YbFeIn2 (Cmcm)

YbFeIn2 was derived from YbNiIn2 (Cmcm) by replacing Ni by Fe.

r2SCAN: meta-GGA DFT (our DFT code), gave the structure
HSE06: hybrid DFT (our DFT code), at the r2SCAN geometry
PBEsol: plane-wave DFT (our DFT code), relaxed for itself

Computing times, on virtual CPUs of a shared AMD EPYC server
Method | k-points | One run
r2SCAN (our DFT code) | 10×10×5 | 2 min on 8 CPUs
r2SCAN (VASP) | 10×10×5 | not given
PBEsol (our DFT code) | 10×10×5 | 1.9 min on 4 CPUs
r2SCAN (our DFT code, second run) | 10×10×5 | 6.4 min on 2 CPUs
HSE06 (our DFT code) | 8×8×4 | 9.8 min on 16 CPUs
HSEsol (our DFT code) | 8×8×4 | 8.1 min on 16 CPUs
One run is the wall time to compute the 8-atom cell from scratch, at fixed geometry with those k-points, plus any analysis of its bands, orbitals and charges, which differs between methods.

HSE06 tends to make a metal's bands too wide and its moments too large, so a GGA is often nearer to measurement. The density of states is a broadened average over interpolated bands, and can be 20% or more from the value at the Fermi level itself. Bulk YbFeIn2 was computed with parallel spins. At its relaxed geometry under PBEsol, the lower of two antiparallel starts ends about 55 meV per magnetic atom higher, and no other order was tried. That test may not hold for r2SCAN, which finds much larger moments.

Property | r2SCAN | HSE06 | PBEsol
Formation energy (eV/atom) | −0.186 | n/a | −0.126
Spin moment per atom (μB) | 0.63 | 0.70 | 0.50
Volume per atom (Å³) | 21.91 | n/a | 20.65
Density of states at E_F (states/eV per atom) | 1.85 | 0.37 | 1.66

It has no band gap in r2SCAN. It has none in HSE06 or HSEsol either. In VASP, r2SCAN gives a formation energy of −0.228 eV/atom and a density of states at E_F of 0.50 states/eV per atom.

At 0 K, the machine-learned potential MACE-MPA-0 finds no imaginary vibration in a supercell of 64 atoms.

{"space_group": "Cmcm (No. 63)", "abc_angstrom": [4.327, 10.771, 7.522], "angles": [90, 90, 90], "sites": [["Fe", "4c", 0, 0.2121, 0.25], ["In", "8f", 0, 0.6401, 0.052], ["Yb", "4c", 0, 0.0686, 0.75]]}